Relaxed structures: Sc5InN6

In Sc5InN6, every Sc atom was replaced by Al or Ga. Each began in the structure of Sc5InN6, and the atoms and the lattice relaxed within its symmetry.

Al5InN6 (P-3m1), relaxed in LDA (Quantum ESPRESSO):
{"group": "P-3m1", "cell": {"a": 2.909, "c": 14.381}, "sites": [["Al", "1a", 0, 0, 0], ["Al", "2d", "1/3", "2/3", 0.3214], ["Al", "2d", "1/3", "2/3", 0.8394], ["In", "1b", 0, 0, 0.5], ["N", "2c", 0, 0, 0.2408], ["N", "2d", "1/3", "2/3", 0.0803], ["N", "2d", "1/3", "2/3", 0.6018]]}

Ga5InN6 (P-3m1), relaxed in LDA (Quantum ESPRESSO):
{"group": "P-3m1", "cell": {"a": 3.008, "c": 14.791}, "sites": [["Ga", "1a", 0, 0, 0], ["Ga", "2d", "1/3", "2/3", 0.325], ["Ga", "2d", "1/3", "2/3", 0.8375], ["In", "1b", 0, 0, 0.5], ["N", "2c", 0, 0, 0.2436], ["N", "2d", "1/3", "2/3", 0.0812], ["N", "2d", "1/3", "2/3", 0.5961]]}

Ga5InN6 (P-3m1), held on the lattice of Sc5InN6, relaxed in LDA (Quantum ESPRESSO):
{"group": "P-3m1", "cell": {"a": 3.161, "c": 15.374}, "sites": [["Ga", "1a", 0, 0, 0], ["Ga", "2d", "1/3", "2/3", 0.3259], ["Ga", "2d", "1/3", "2/3", 0.8371], ["In", "1b", 0, 0, 0.5], ["N", "2c", 0, 0, 0.2443], ["N", "2d", "1/3", "2/3", 0.0814], ["N", "2d", "1/3", "2/3", 0.5952]]}
